Crystal record: W2HfS2Se2Te2 (P3m1)

This crystal was built from W2MoS2Se2Te2 (P3m1) by replacing Mo by Hf.

How was it computed?
r2SCAN+D3(BJ): meta-GGA DFT (VASP), gave the structure
HSE06+D3(BJ): hybrid DFT (VASP), at the r2SCAN+D3(BJ) geometry

Computing times, on virtual CPUs of a shared Intel Xeon server
Method | k-points | One run
r2SCAN+D3(BJ) (VASP) | 11×11×2 | not given
r2SCAN+D3(BJ) (GPAW) | 11×11×2 | 2 min on 8 CPUs
HLE17 (VASP) | 11×11×2 | not given
HSE06+D3(BJ) (VASP) | 10×10×2 | not given
One run is the wall time to compute the 9-atom cell from scratch, at fixed geometry with those k-points, plus any analysis of its bands, orbitals and charges, which differs between methods. HSE06+D3(BJ) (VASP) takes its exact exchange from every second k-point along each axis.

A machine-learned potential finds that this structure, once disturbed, distorts and gains at least 12 meV per atom. The formation energy's elemental references include the S8 molecule. HSE06+D3(BJ) tends to make a metal's bands too wide and its moments too large, so a GGA is often nearer to measurement. The density of states is a broadened average over interpolated bands, and can be 20% or more from the value at the Fermi level itself.

Where are the atoms?
The crystal is trigonal (P3m1). Its primitive cell in fractional coordinates:
a, b, c = 3.309, 3.309, 21.095 Å; α, β, γ = 90°, 90°, 120°
S 0.3333 0.6667 0.0774
S 0.3333 0.6667 0.9337
Se 0 0 0.2261
Se 0 0 0.3838
Hf 0 0 0.6481
Te 0.3333 0.6667 0.5448
Te 0.3333 0.6667 0.7516
W 0 0 0.0056
W 0.3333 0.6667 0.3049

What does the calculation predict?
Method | Formation energy (eV/atom) | Volume per atom (Å³) | Density of states at E_F (states/eV per atom)
r2SCAN+D3(BJ) | −0.638 | 22.23 | 0.36
HSE06+D3(BJ) | n/a | n/a | 0.27

It has no band gap in r2SCAN+D3(BJ), and the states at the Fermi level are mainly Te p and Hf d. It has none in HSE06+D3(BJ) either.